Relaxed structures: Nb2W3Mo4

In Nb2W3Mo4, every Mo atom was replaced by Cr, Co or Ta. Each began in the structure of Nb2W3Mo4, and the atoms and the lattice relaxed within its symmetry.

Nb2W3Mo4 (P-3m1), relaxed in N12 (VASP):
{"group": "P-3m1", "cell": {"a": 4.466, "c": 8.325}, "sites": [["Mo", "2c", 0, 0, 0.3373], ["Mo", "2d", "1/3", "2/3", 0.8878], ["Nb", "2d", "1/3", "2/3", 0.2208], ["W", "1a", 0, 0, 0], ["W", "2d", "1/3", "2/3", 0.5599]]}

Nb2W3Mo4 (P-3m1), relaxed in HSE12s (our DFT code):
{"group": "P-3m1", "cell": {"a": 4.466, "c": 8.298}, "sites": [["Mo", "2c", 0, 0, 0.3381], ["Mo", "2d", "1/3", "2/3", 0.8879], ["Nb", "2d", "1/3", "2/3", 0.2204], ["W", "1a", 0, 0, 0], ["W", "2d", "1/3", "2/3", 0.5606]]}

Nb2W3Cr4 (P-3m1), relaxed in PBEsol (our DFT code):
{"group": "P-3m1", "cell": {"a": 4.294, "c": 7.956}, "sites": [["Cr", "2c", 0, 0, 0.338], ["Cr", "2d", "1/3", "2/3", 0.8882], ["Nb", "2d", "1/3", "2/3", 0.2155], ["W", "1a", 0, 0, 0], ["W", "2d", "1/3", "2/3", 0.5632]]}

Nb2W3Cr4 (P-3m1), relaxed in HSE12s (our DFT code):
{"group": "P-3m1", "cell": {"a": 4.278, "c": 8.076}, "sites": [["Cr", "2c", 0, 0, 0.3399], ["Cr", "2d", "1/3", "2/3", 0.8889], ["Nb", "2d", "1/3", "2/3", 0.2151], ["W", "1a", 0, 0, 0], ["W", "2d", "1/3", "2/3", 0.5685]]}

Nb2W3Co4 (P-3m1), spin-polarized, relaxed in PBEsol (our DFT code) (doubtful: this method may have relaxed the cell to another structure than the given one):
{"group": "P-3m1", "cell": {"a": 4.262, "c": 7.871}, "sites": [["Co", "2c", 0, 0, 0.3356], ["Co", "2d", "1/3", "2/3", 0.8476], ["Nb", "2d", "1/3", "2/3", 0.1774], ["W", "1a", 0, 0, 0], ["W", "2d", "1/3", "2/3", 0.552]]}

Nb2W3Co4 (P-3m1), spin-polarized, relaxed in HSE12s (our DFT code):
{"group": "P-3m1", "cell": {"a": 4.393, "c": 7.902}, "sites": [["Co", "2c", 0, 0, 0.3295], ["Co", "2d", "1/3", "2/3", 0.8853], ["Nb", "2d", "1/3", "2/3", 0.2137], ["W", "1a", 0, 0, 0], ["W", "2d", "1/3", "2/3", 0.5535]]}

Nb2W3Ta4 (P-3m1), relaxed in PBEsol (our DFT code):
{"group": "P-3m1", "cell": {"a": 4.569, "c": 8.371}, "sites": [["Nb", "2d", "1/3", "2/3", 0.2253], ["Ta", "2c", 0, 0, 0.3326], ["Ta", "2d", "1/3", "2/3", 0.8883], ["W", "1a", 0, 0, 0], ["W", "2d", "1/3", "2/3", 0.5508]]}

Nb2W3Ta4 (P-3m1), relaxed in N12 (VASP):
{"group": "P-3m1", "cell": {"a": 4.59, "c": 8.333}, "sites": [["Nb", "2d", "1/3", "2/3", 0.2261], ["Ta", "2c", 0, 0, 0.3316], ["Ta", "2d", "1/3", "2/3", 0.8887], ["W", "1a", 0, 0, 0], ["W", "2d", "1/3", "2/3", 0.5507]]}

Nb2W3Ta4 (P-3m1), relaxed in r2SCAN+SOC (our DFT code):
{"group": "P-3m1", "cell": {"a": 4.602, "c": 8.418}, "sites": [["Nb", "2d", "1/3", "2/3", 0.2252], ["Ta", "2c", 0, 0, 0.332], ["Ta", "2d", "1/3", "2/3", 0.888], ["W", "1a", 0, 0, 0], ["W", "2d", "1/3", "2/3", 0.5499]]}

Nb2W3Ta4 (P-3m1), relaxed in HSE06 (our DFT code):
{"group": "P-3m1", "cell": {"a": 4.608, "c": 8.37}, "sites": [["Nb", "2d", "1/3", "2/3", 0.2262], ["Ta", "2c", 0, 0, 0.3307], ["Ta", "2d", "1/3", "2/3", 0.8884], ["W", "1a", 0, 0, 0], ["W", "2d", "1/3", "2/3", 0.5492]]}

Nb2W3Ta4 (P-3m1), relaxed in HSE12s (our DFT code):
{"group": "P-3m1", "cell": {"a": 4.608, "c": 8.36}, "sites": [["Nb", "2d", "1/3", "2/3", 0.2265], ["Ta", "2c", 0, 0, 0.3306], ["Ta", "2d", "1/3", "2/3", 0.8884], ["W", "1a", 0, 0, 0], ["W", "2d", "1/3", "2/3", 0.549]]}

Nb2W3Ta4 (P-3m1), held on the lattice of Nb2W3Mo4, relaxed in r2SCAN (our DFT code):
{"group": "P-3m1", "cell": {"a": 4.492, "c": 8.329}, "sites": [["Nb", "2d", "1/3", "2/3", 0.2247], ["Ta", "2c", 0, 0, 0.3328], ["Ta", "2d", "1/3", "2/3", 0.8881], ["W", "1a", 0, 0, 0], ["W", "2d", "1/3", "2/3", 0.5508]]}

Nb2W3Ta4 (P-3m1), held on the lattice of Nb2W3Mo4, relaxed in PBEsol (our DFT code):
{"group": "P-3m1", "cell": {"a": 4.462, "c": 8.279}, "sites": [["Nb", "2d", "1/3", "2/3", 0.2245], ["Ta", "2c", 0, 0, 0.3331], ["Ta", "2d", "1/3", "2/3", 0.8882], ["W", "1a", 0, 0, 0], ["W", "2d", "1/3", "2/3", 0.5512]]}

Nb2W3Ta4 (P-3m1), held on the lattice of Nb2W3Mo4, relaxed in HSE12s (our DFT code):
{"group": "P-3m1", "cell": {"a": 4.465, "c": 8.298}, "sites": [["Nb", "2d", "1/3", "2/3", 0.225], ["Ta", "2c", 0, 0, 0.3322], ["Ta", "2d", "1/3", "2/3", 0.8882], ["W", "1a", 0, 0, 0], ["W", "2d", "1/3", "2/3", 0.5501]]}
